Crystal record: Fe2Co3Mn (P4mm)

Fe2Co3Mn was modelled from Fe2Co3Ni (Cmm2; itself made from Fe by substitution) by replacing Ni by Mn.

We optimised the atoms and lattice with plane-wave r2SCAN in our DFT code, keeping the symmetry. We then ran BLYP (VASP) on the result. For comparison we relaxed it with the machine-learned potential SevenNet-0.

Computing times, on virtual CPUs of a shared Intel Xeon server
Method | k-points | One run
r2SCAN (our DFT code) | 15×15×3 | 3.6 min on 2 CPUs
BLYP (VASP) | 15×15×3 | not given
r2SCAN+rVV10 (our DFT code) | 15×15×3 | 2.4 min on 2 CPUs
SevenNet-0 | n/a | under 1 s on 1 CPU
PBEsol+DMFT (w2dynamics) | 18×18×4 | not given
One run is the wall time to compute the 6-atom cell from scratch, at fixed geometry with those k-points, plus any analysis of its bands, orbitals and charges, which differs between methods. DMFT's k-points and times are for primitive cells, which can have fewer atoms, and one run covers its bands and all the iterations of its loop.

r2SCAN tends to overstate a metal's moments. The formation energy's elemental references include antiferromagnetic fcc Mn. The density of states is a broadened average over interpolated bands, and can be 20% or more from the value at the Fermi level itself. Bulk Fe2Co3Mn was computed with parallel spins. At its relaxed geometry under PBEsol, the lower of two antiparallel starts ends about 15 meV per magnetic atom higher, and no other order was tried. That test may not hold for r2SCAN, which finds much larger moments.

The crystal is tetragonal, P4mm (No. 99), with a = 2.520 Å, c = 11.121 Å. Its sites are Fe 1b (1/2, 1/2, 0.1531), 1a (0, 0, 0.3281); Co 1a (0, 0, 0.9868), 1a (0, 0, 0.6844), 1b (1/2, 1/2, 0.8364); Mn 1b (1/2, 1/2, 0.5112).

Property | r2SCAN | SevenNet-0 | BLYP
Formation energy (eV/atom) | 0.035 | 0.022 | n/a
Spin moment per atom (μB) | 2.42 | n/a | 1.92
Volume per atom (Å³) | 11.77 | 10.71 | n/a
Bulk modulus (GPa) | n/a | 164 | n/a
Density of states at E_F (states/eV per atom) | 0.64 | n/a | 1.49
Highest phonon at Γ (cm⁻¹) | 296 | 330 | n/a

It has no band gap in r2SCAN, and the states at the Fermi level are mainly Co d and Fe d. GAM in the program VASP has no result, as it relaxes the crystal to another structure. The hybrid HSE06 in our DFT code has no result, as it relaxes the crystal to another structure. Dynamical mean-field theory (PBEsol+DMFT in w2dynamics; U = 7.3 eV and J = 0.88 eV on Co d; U = 6.6 eV and J = 0.82 eV on Fe d; U = 6 eV and J = 0.76 eV on Mn d) describes the paramagnet at 600 K. Such results depend on U and J. The paramagnet is a metal whose carriers scatter off the localised d electrons of Mn, so no mass enhancement is given. It has unscreened d moments of up to 3.0 μB.

At 0 K, r2SCAN finds no imaginary vibration at the zone centre. In r2SCAN it is unstable against its elements.